Relaxed structures: Ge7Si4C

One point defect at a time was put into Ge7Si4C: Ge vacancy (site 2 of 7); Si-on-Ge antisite (site 4 of 7); Ge vacancy (site 6 of 7). The perfect cell has 36 atoms. Its lattice was held, and the atoms relaxed.

A neutral Ge vacancy (site 2 of 7) in Ge7Si4C (Cm), 36-atom cell, relaxed in r2SCAN:
35
Lattice="7.1208 -5.719 -0.0077 7.1208 5.719 -0.0077 -2.5201 0 8.7806" pbc="T T T"
Si 4.184 -0.021 0.368
Si 11.305 1.928 0.36
Si 11.065 -1.906 0.737
Ge 7.833 -3.845 0.752
Ge 7.833 0.032 0.752
Ge 7.793 3.813 0.994
Ge 7.512 -1.906 2.204
Ge 0.426 0.125 2.399
Ge 7.547 1.781 2.392
Ge 4.787 -3.719 2.758
Ge 4.787 -0.093 2.758
C 5.748 -1.906 3.239
Si 9.667 -1.906 3.262
C 5.948 -5.19 3.414
C 5.948 1.377 3.414
Si 2.498 -0.007 3.689
Si 9.619 1.914 3.681
Ge 9.413 -0.112 4.868
Ge 2.293 2.018 4.876
Ge 2.185 -1.906 5.039
Ge 6.031 -1.906 5.253
Ge -1.116 0.064 5.314
Ge 6.005 1.843 5.306
Si 7.309 -3.753 6.069
Si 7.309 -0.059 6.069
Si 7.175 3.813 6.06
Si 3.987 -1.906 6.512
Si 11.045 -0.067 6.568
Si 3.924 1.973 6.576
Ge 3.64 -3.821 7.829
Ge 3.64 0.008 7.829
Ge 3.54 3.813 8.112
Ge 0.308 -1.906 8.535
Ge 7.526 -0.011 8.518
Ge 0.405 1.917 8.526

A neutral Ge vacancy (site 2 of 7) in Ge7Si4C (Cm), 36-atom cell, relaxed in PBEsol:
35
Lattice="7.1083 -5.7092 -0.0052 7.1083 5.7092 -0.0052 -2.5125 0 8.7675" pbc="T T T"
Si 4.176 -0.023 0.378
Si 11.284 1.926 0.373
Ge 7.811 -3.848 0.735
Ge 7.811 0.041 0.735
Si 11.032 -1.903 0.819
Ge 7.775 3.806 1.004
Ge 7.49 -1.903 2.187
Ge 0.424 0.13 2.406
Ge 7.532 1.773 2.401
Ge 4.795 -3.704 2.761
Ge 4.795 -0.102 2.761
C 5.743 -1.903 3.232
Si 9.669 -1.903 3.211
C 5.94 -5.175 3.423
C 5.94 1.369 3.423
Si 2.505 -0.009 3.677
Si 9.614 1.912 3.672
Ge 9.405 -0.129 4.841
Ge 2.297 2.032 4.846
Ge 2.176 -1.903 5.033
Ge 6.033 -1.903 5.234
Ge -1.112 0.069 5.316
Ge 5.997 1.835 5.311
Si 7.312 -3.743 6.065
Si 7.312 -0.063 6.065
Si 7.158 3.806 6.066
Si 3.994 -1.903 6.49
Si 11.021 -0.088 6.564
Si 3.912 1.991 6.569
Ge 3.619 -3.817 7.798
Ge 3.619 0.011 7.798
Ge 3.499 3.806 8.13
Ge 0.302 -1.903 8.529
Ge 7.527 -0.024 8.515
Ge 0.419 1.927 8.52

A neutral Si-on-Ge antisite (site 4 of 7) in Ge7Si4C (Cm), 36-atom cell, relaxed in r2SCAN:
36
Lattice="7.1208 -5.719 -0.0077 7.1208 5.719 -0.0077 -2.5201 0 8.7806" pbc="T T T"
Si 11.336 -1.906 0.34
Si 4.222 0 0.341
Si 11.343 1.906 0.333
Ge 7.871 -3.81 0.875
Ge 7.871 -0.002 0.875
Ge 7.875 3.813 0.872
Ge 7.566 -1.906 2.324
Ge 0.442 -0.001 2.319
Ge 7.563 1.907 2.311
Ge 4.72 -3.829 2.74
Ge 4.72 0.016 2.74
Ge 4.721 3.813 2.733
C 5.748 -1.906 3.318
C 12.855 -0.007 3.261
C 5.734 1.913 3.268
Si 9.568 -1.906 3.686
Si 2.436 0.004 3.694
Si 9.557 1.902 3.687
Ge 2.222 -1.906 5.049
Ge 9.32 -0.004 5.045
Ge 2.2 1.91 5.052
Si 6.006 -1.906 5.234
Ge -1.111 0.003 5.293
Ge 6.01 1.903 5.285
Si 7.177 -3.775 6.068
Si 7.177 -0.038 6.068
Si 7.213 3.813 6.089
Si 4.03 -1.906 6.524
Si 11.102 -0.001 6.546
Si 3.981 1.907 6.554
Ge 3.739 -3.804 7.892
Ge 3.739 -0.009 7.892
Ge 3.729 3.813 7.903
Ge 0.401 -1.906 8.53
Ge 7.515 -0.004 8.511
Ge 0.394 1.911 8.519

A neutral Si-on-Ge antisite (site 4 of 7) in Ge7Si4C (Cm), 36-atom cell, relaxed in PBEsol:
36
Lattice="7.1083 -5.7092 -0.0052 7.1083 5.7092 -0.0052 -2.5125 0 8.7675" pbc="T T T"
Si 11.318 -1.903 0.359
Si 4.218 0.001 0.356
Si 11.326 1.902 0.351
Ge 7.85 -3.804 0.877
Ge 7.85 -0.002 0.877
Ge 7.854 3.806 0.872
Ge 7.543 -1.903 2.332
Ge 0.432 -0.001 2.325
Ge 7.54 1.904 2.32
Ge 4.74 3.806 2.746
Ge 4.74 -3.822 2.752
Ge 4.74 0.016 2.752
C 5.733 -1.903 3.311
C 12.83 -0.008 3.262
C 5.722 1.911 3.267
Si 9.561 -1.903 3.668
Si 2.443 0.005 3.674
Si 9.551 1.898 3.668
Ge 2.214 -1.903 5.036
Ge 9.296 -0.004 5.034
Ge 2.188 1.907 5.039
Si 5.998 -1.903 5.218
Ge -1.105 0.003 5.278
Ge 6.003 1.9 5.273
Si 7.161 -3.765 6.069
Si 7.161 -0.041 6.069
Si 7.2 3.806 6.091
Si 4.031 -1.903 6.504
Si 11.086 -0.001 6.529
Si 3.978 1.904 6.534
Ge 3.728 -3.797 7.873
Ge 3.728 -0.01 7.873
Ge 3.717 3.806 7.886
Ge 0.403 -1.903 8.528
Ge 7.503 -0.004 8.51
Ge 0.395 1.908 8.515

A neutral Ge vacancy (site 6 of 7) in Ge7Si4C (Cm), 36-atom cell, relaxed in r2SCAN:
35
Lattice="7.1208 -5.719 -0.0077 7.1208 5.719 -0.0077 -2.5201 0 8.7806" pbc="T T T"
Si 11.229 -1.407 0.315
Si 4.236 0 0.326
Si 11.229 1.407 0.315
Ge 8.224 0 0.725
Ge 7.877 -3.786 0.871
Ge 7.877 3.786 0.871
Ge 7.566 -1.823 2.281
Ge 0.463 0 2.325
Ge 7.566 1.823 2.281
Ge 4.709 -3.901 2.703
Ge 4.726 0 2.71
Ge 4.709 3.901 2.703
C 5.739 -1.86 3.233
C 5.739 1.86 3.233
C 12.881 0 3.289
Si 9.558 -1.888 3.692
Si 2.458 0 3.695
Si 9.558 1.888 3.692
Ge 2.193 -1.912 5.046
Ge 2.193 1.912 5.046
Ge 9.269 0 5.083
Ge 5.985 -1.887 5.269
Ge -1.084 0 5.317
Ge 5.985 1.887 5.269
Si 7.196 -3.775 6.101
Si 7.196 3.775 6.101
Si 7.16 0 6.174
Si 11.126 0 6.535
Si 3.955 -1.918 6.576
Si 3.955 1.918 6.576
Ge 3.664 -3.847 7.933
Ge 3.81 0 7.948
Ge 3.664 3.847 7.933
Ge 0.433 -2.09 8.536
Ge 0.433 2.09 8.536

A neutral Ge vacancy (site 6 of 7) in Ge7Si4C (Cm), 36-atom cell, relaxed in PBEsol:
35
Lattice="7.1083 -5.7092 -0.0052 7.1083 5.7092 -0.0052 -2.5125 0 8.7675" pbc="T T T"
Si 11.111 -1.353 0.285
Si 4.24 0 0.33
Si 11.111 1.353 0.285
Ge 8.405 0 0.657
Ge 7.846 -3.765 0.86
Ge 7.846 3.765 0.86
Ge 7.554 -1.784 2.283
Ge 0.446 0 2.322
Ge 7.554 1.784 2.283
Ge 4.712 -3.893 2.671
Ge 4.738 0 2.717
Ge 4.712 3.893 2.671
C 5.741 -1.831 3.239
C 5.741 1.831 3.239
C 12.849 0 3.271
Si 9.557 -1.873 3.69
Si 2.461 0 3.675
Si 9.557 1.873 3.69
Ge 2.182 -1.905 5.038
Ge 2.182 1.905 5.038
Ge 9.22 0 5.104
Ge 5.999 -1.85 5.269
Ge -1.091 0 5.284
Ge 5.999 1.85 5.269
Si 7.172 -3.768 6.097
Si 7.172 3.768 6.097
Si 7.172 0 6.352
Si 11.105 0 6.529
Si 3.963 -1.912 6.567
Si 3.963 1.912 6.567
Ge 3.606 -3.839 7.925
Ge 3.606 3.839 7.925
Ge 3.85 0 7.968
Ge 0.44 -2.078 8.524
Ge 0.44 2.078 8.524
